AgCuNiSn (Pmm2)

The starting structure is that of Ag3Sn (Pmmn), with 1/3 of the Ag replaced by Cu and 1/3 of the Ag replaced by Ni in one ordered arrangement.

PBE: plane-wave DFT (VASP), gave the structure
PET-OMat-S: machine-learned potential, relaxed for itself

Computing times, on virtual CPUs of a shared server
Method | k-points | One run
PBE (VASP) | 8×6×7 | 3.9 min on 1 CPU
PET-OMat-S | n/a | under 1 s on 1 CPU
One run is the wall time to compute the 8-atom cell from scratch, at fixed geometry with those k-points, plus any analysis of its bands, orbitals and charges, which differs between methods.

The density of states is a broadened average over interpolated bands, and can be 20% or more from the value at the Fermi level itself. The properties listed below are for a state with no moment on Ni.

The crystal is orthorhombic (Pmm2). Its primitive cell in POSCAR format:
AgCuNiSn
1.0
0 4.4696 0
0 0 5.4653
5.113 0 0
Ni Cu Ag Sn
2 2 2 2
Direct
0.5 0 0.6366
0 0.5 0.3423
0.5 0.2501 0.1585
0.5 0.7499 0.1585
0 0.2507 0.8606
0 0.7493 0.8606
0 0 0.354
0.5 0.5 0.629

Method | Formation energy (eV/atom) | Volume per atom (Å³) | Bulk modulus (GPa) | Density of states at E_F (states/eV per atom)
PBE | 0.027 | 15.61 | n/a | 0.44
PET-OMat-S | 0.022 | 15.48 | 109 | n/a

It has no band gap in PBE.

At 0 K, PET-OMat-S finds a vibration that is very soft or unstable. In PBE it is unstable against its elements.